Orthorhombic Ca4AgGeN2 from first principles

This crystal was built from Ca4AgSnN2 (Amm2) by replacing Sn by Ge.

Method
Structure relaxed by r2SCAN in the program VASP. Also run on that structure: the hybrid HSE06 (VASP). Relaxed separately: PBEsol (VASP) and the machine-learned potential MACE-MPA-0.

Computing times, on virtual CPUs of a shared Intel Xeon server
Method | k-points | One run
r2SCAN (VASP) | 10×8×10 | not given
r2SCAN (GPAW) | 10×8×10 | 50 min on 8 CPUs
PBEsol (VASP) | 10×8×10 | not given
rSCAN (VASP) | 10×8×10 | not given
HSE06 (VASP) | 10×8×10 | not given
MACE-MPA-0 | n/a | under 1 s on 1 CPU
One run is the wall time to compute the 8-atom cell from scratch, at fixed geometry with those k-points, plus any analysis of its bands, orbitals and charges, which differs between methods. HSE06 (VASP) takes its exact exchange from every second k-point along each axis.

A machine-learned potential finds that this structure, once disturbed, distorts and gains at least 11 meV per atom. HSE06 tends to make a metal's bands too wide and its moments too large, so a GGA is often nearer to measurement. The density of states is a broadened average over interpolated bands, and can be 20% or more from the value at the Fermi level itself.

Structure
The crystal is orthorhombic, Amm2 (No. 38), with a = 4.843 Å, b = 3.536 Å, c = 18.989 Å. Its sites are N 2a (0, 0, 0.4140), 2b (1/2, 0, 0.0240); Ca 2a (0, 0, 0.9992), 2a (0, 0, 0.8289), 2b (1/2, 0, 0.6083), 2b (1/2, 0, 0.4338); Ag 2a (0, 0, 0.1931); Ge 2b (1/2, 0, 0.2484).

Stability
At 0 K, MACE-MPA-0 finds it unstable, with imaginary vibration in a supercell of 64 atoms (down to 90i cm⁻¹).

Properties
Method | Formation energy (eV/atom) | Volume per atom (Å³) | Bulk modulus (GPa) | Density of states at E_F (states/eV per atom)
r2SCAN | −0.762 | 20.33 | n/a | 0.14
HSE06 | n/a | n/a | n/a | 0.08
PBEsol | −0.718 | 19.71 | n/a | 0.21
MACE-MPA-0 | −0.687 | 20.31 | 52 | n/a

It has no band gap in r2SCAN. It has none in HSE06 either.